Relaxed structures: Zn4GeSiO8

In Zn4GeSiO8, one O atom in 16 (site 3 of 4) was replaced by N or F. All runs used one cell of 28 atoms, in which the atoms and the lattice relaxed.

N substituting for O (site 3 of 4) in Zn4GeSiO8 (P3m1), 1 in 16, spin-polarized, relaxed in PBEsol (GPAW):
28
Lattice="5.9663 0 0 -2.9831 5.1669 0 0 0 9.9174" pbc="T T T"
Si 2.983 1.722 0.337
O 1.662 0.96 1.024
O 4.304 0.96 1.024
O 2.983 3.248 1.024
O 0 3.445 1.495
Zn 2.983 0.055 2.513
Zn 1.539 2.556 2.513
Zn 4.427 2.556 2.513
N 2.983 1.722 3.591
O 0 1.842 3.823
O -1.388 4.246 3.823
O 1.388 4.246 3.823
Ge 0 3.445 4.658
Zn 0 0 4.957
Si 2.983 1.722 5.313
O 1.668 0.963 6.04
O 4.298 0.963 6.04
O 2.983 3.241 6.04
O 0 3.445 6.414
Zn 2.983 0.023 7.461
Zn 1.511 2.572 7.461
Zn 4.455 2.572 7.461
O 2.983 1.722 8.604
O 0 1.853 8.783
O -1.378 4.24 8.783
O 1.378 4.24 8.783
Ge 0 3.445 9.636
Zn 0 0 9.862

F substituting for O (site 3 of 4) in Zn4GeSiO8 (P3m1), 1 in 16, relaxed in PBEsol (GPAW):
28
Lattice="6.0311 0 0 -3.0155 5.2231 0 0 0 10.0622" pbc="T T T"
Si 3.016 1.741 0.37
O 1.702 0.983 1.102
O 4.329 0.983 1.102
O 3.016 3.258 1.102
O 0 3.482 1.413
Zn -1.48 2.628 2.438
Zn 1.48 2.628 2.438
Zn 0 5.19 2.438
O 0 1.876 3.821
O -1.391 4.285 3.821
O 1.391 4.285 3.821
F 3.016 1.741 3.933
Ge 0 3.482 4.711
Zn 0 0 4.842
Si 3.016 1.741 5.607
O 1.678 0.969 6.168
O 4.353 0.969 6.168
O 3.016 3.285 6.168
O 0 3.482 6.499
Zn 3.016 0.004 7.596
Zn 1.511 2.61 7.596
Zn 4.52 2.61 7.596
O 3.016 1.741 8.779
O 0 1.864 8.902
O -1.401 4.291 8.902
O 1.401 4.291 8.902
Ge 0 3.482 9.714
Zn 0 0 9.95
